Relaxed structures: Mg3Te2S

Hydrostatic pressure was applied to Mg3Te2S. The atoms and the lattice relaxed at each pressure.

Mg3Te2S (Cc), relaxed in vdW-DF3-opt2 (Quantum ESPRESSO):
{"group": "Cc", "cell": {"a": 7.574, "b": 13.156, "c": 7.54, "beta": 109.11}, "sites": [["Mg", "4a", 0.2207, 0.4158, 0.9869], ["Mg", "4a", 0.259, 0.2324, 0.4868], ["Mg", "4a", 0.2687, 0.0679, 0.0242], ["S", "4a", 0.3751, 0.0775, 0.3748], ["Te", "4a", 0.3737, 0.2437, 0.8759], ["Te", "4a", 0.3779, 0.415, 0.3762]]}

Mg3Te2S (Cc), relaxed in vdW-DF-cx (SIESTA):
{"group": "Cc", "cell": {"a": 7.627, "b": 13.257, "c": 7.585, "beta": 109.05}, "sites": [["Mg", "4a", 0.2214, 0.4156, 0.9863], ["Mg", "4a", 0.2587, 0.2335, 0.4872], ["Mg", "4a", 0.268, 0.0676, 0.0242], ["S", "4a", 0.3752, 0.0781, 0.3752], ["Te", "4a", 0.3736, 0.2432, 0.8764], ["Te", "4a", 0.3781, 0.4153, 0.3757]]}

Mg3Te2S (Cc), at 0.5 GPa, relaxed in r2SCAN (our DFT code):
{"group": "Cc", "cell": {"a": 7.547, "b": 13.106, "c": 7.513, "beta": 109.13}, "sites": [["Mg", "4a", 0.2315, 0.0678, 0.9758], ["Mg", "4a", 0.2409, 0.2329, 0.5132], ["Mg", "4a", 0.2792, 0.4155, 0.0129], ["S", "4a", 0.1248, 0.0779, 0.625], ["Te", "4a", 0.1222, 0.4154, 0.6238], ["Te", "4a", 0.1262, 0.2435, 0.1241]]}

Mg3Te2S (Cc), at 0.5 GPa, relaxed in PBEsol (our DFT code):
{"group": "Cc", "cell": {"a": 7.514, "b": 13.064, "c": 7.478, "beta": 109.03}, "sites": [["Mg", "4a", 0.2208, 0.4154, 0.9867], ["Mg", "4a", 0.2588, 0.2327, 0.4864], ["Mg", "4a", 0.2686, 0.0675, 0.0248], ["S", "4a", 0.3751, 0.0777, 0.3749], ["Te", "4a", 0.3734, 0.2432, 0.8759], ["Te", "4a", 0.3782, 0.4153, 0.3763]]}

Mg3Te2S (Cc), at 0.5 GPa, relaxed in vdW-DF3-opt2 (Quantum ESPRESSO):
{"group": "Cc", "cell": {"a": 7.545, "b": 13.106, "c": 7.509, "beta": 109.1}, "sites": [["Mg", "4a", 0.2313, 0.0677, 0.9755], ["Mg", "4a", 0.2411, 0.2324, 0.5133], ["Mg", "4a", 0.2793, 0.4157, 0.0132], ["S", "4a", 0.1249, 0.0775, 0.6252], ["Te", "4a", 0.122, 0.415, 0.6237], ["Te", "4a", 0.1264, 0.2435, 0.1241]]}

Mg3Te2S (Cc), at 0.5 GPa, relaxed in vdW-DF-cx (SIESTA):
{"group": "Cc", "cell": {"a": 7.592, "b": 13.208, "c": 7.555, "beta": 108.98}, "sites": [["Mg", "4a", 0.2218, 0.4156, 0.9865], ["Mg", "4a", 0.2583, 0.2333, 0.4868], ["Mg", "4a", 0.2681, 0.0674, 0.0246], ["S", "4a", 0.3753, 0.078, 0.3752], ["Te", "4a", 0.3732, 0.243, 0.876], ["Te", "4a", 0.3783, 0.4152, 0.376]]}

Mg3Te2S (Cc), at 1 GPa, relaxed in r2SCAN (our DFT code):
{"group": "Cc", "cell": {"a": 7.52, "b": 13.06, "c": 7.485, "beta": 109.12}, "sites": [["Mg", "4a", 0.2315, 0.0677, 0.9756], ["Mg", "4a", 0.241, 0.2329, 0.5134], ["Mg", "4a", 0.2792, 0.4154, 0.0131], ["S", "4a", 0.1248, 0.0779, 0.625], ["Te", "4a", 0.1221, 0.4155, 0.6238], ["Te", "4a", 0.1263, 0.2433, 0.1241]]}

Mg3Te2S (Cc), at 1 GPa, relaxed in PBEsol (our DFT code):
{"group": "Cc", "cell": {"a": 7.486, "b": 13.017, "c": 7.449, "beta": 109.01}, "sites": [["Mg", "4a", 0.2314, 0.0673, 0.9749], ["Mg", "4a", 0.2413, 0.2327, 0.5138], ["Mg", "4a", 0.2791, 0.4153, 0.0134], ["S", "4a", 0.1248, 0.0777, 0.6251], ["Te", "4a", 0.1216, 0.4153, 0.6237], ["Te", "4a", 0.1267, 0.243, 0.1241]]}

Mg3Te2S (Cc), at 1 GPa, relaxed in vdW-DF3-opt2 (Quantum ESPRESSO):
{"group": "Cc", "cell": {"a": 7.516, "b": 13.058, "c": 7.481, "beta": 109.09}, "sites": [["Mg", "4a", 0.2207, 0.4156, 0.9867], ["Mg", "4a", 0.2588, 0.2324, 0.4865], ["Mg", "4a", 0.2687, 0.0676, 0.0247], ["S", "4a", 0.3751, 0.0775, 0.3748], ["Te", "4a", 0.3735, 0.2433, 0.8759], ["Te", "4a", 0.3782, 0.4151, 0.3763]]}

Mg3Te2S (Cc), at 1 GPa, relaxed in vdW-DF-cx (SIESTA):
{"group": "Cc", "cell": {"a": 7.565, "b": 13.155, "c": 7.527, "beta": 108.97}, "sites": [["Mg", "4a", 0.2319, 0.0674, 0.9753], ["Mg", "4a", 0.2417, 0.2333, 0.5135], ["Mg", "4a", 0.2784, 0.4154, 0.0134], ["S", "4a", 0.1247, 0.078, 0.6248], ["Te", "4a", 0.1217, 0.4153, 0.624], ["Te", "4a", 0.1267, 0.2429, 0.1241]]}

Mg3Te2S (Cc), at 1.5 GPa, relaxed in r2SCAN (our DFT code):
{"group": "Cc", "cell": {"a": 7.495, "b": 13.016, "c": 7.459, "beta": 109.11}, "sites": [["Mg", "4a", 0.2208, 0.4153, 0.9868], ["Mg", "4a", 0.2589, 0.2329, 0.4865], ["Mg", "4a", 0.2684, 0.0675, 0.0246], ["S", "4a", 0.3752, 0.0779, 0.375], ["Te", "4a", 0.3736, 0.2432, 0.8759], ["Te", "4a", 0.3781, 0.4155, 0.3762]]}

Mg3Te2S (Cc), at 1.5 GPa, relaxed in PBEsol (our DFT code):
{"group": "Cc", "cell": {"a": 7.459, "b": 12.973, "c": 7.422, "beta": 108.99}, "sites": [["Mg", "4a", 0.2314, 0.0672, 0.9746], ["Mg", "4a", 0.2414, 0.2328, 0.514], ["Mg", "4a", 0.2791, 0.4152, 0.0135], ["S", "4a", 0.1248, 0.0777, 0.625], ["Te", "4a", 0.1214, 0.4153, 0.6237], ["Te", "4a", 0.1269, 0.2428, 0.1241]]}

Mg3Te2S (Cc), at 1.5 GPa, relaxed in vdW-DF3-opt2 (Quantum ESPRESSO):
{"group": "Cc", "cell": {"a": 7.489, "b": 13.013, "c": 7.453, "beta": 109.08}, "sites": [["Mg", "4a", 0.2313, 0.0675, 0.975], ["Mg", "4a", 0.2413, 0.2324, 0.5137], ["Mg", "4a", 0.2792, 0.4155, 0.0134], ["S", "4a", 0.1249, 0.0775, 0.6252], ["Te", "4a", 0.1217, 0.4151, 0.6236], ["Te", "4a", 0.1266, 0.2432, 0.1241]]}

Mg3Te2S (Cc), at 1.5 GPa, relaxed in vdW-DF-cx (SIESTA):
{"group": "Cc", "cell": {"a": 7.541, "b": 13.104, "c": 7.499, "beta": 109.01}, "sites": [["Mg", "4a", 0.2213, 0.4152, 0.9861], ["Mg", "4a", 0.2586, 0.2335, 0.4868], ["Mg", "4a", 0.268, 0.0672, 0.0249], ["S", "4a", 0.3752, 0.0781, 0.3752], ["Te", "4a", 0.3736, 0.2427, 0.8764], ["Te", "4a", 0.3784, 0.4156, 0.3757]]}
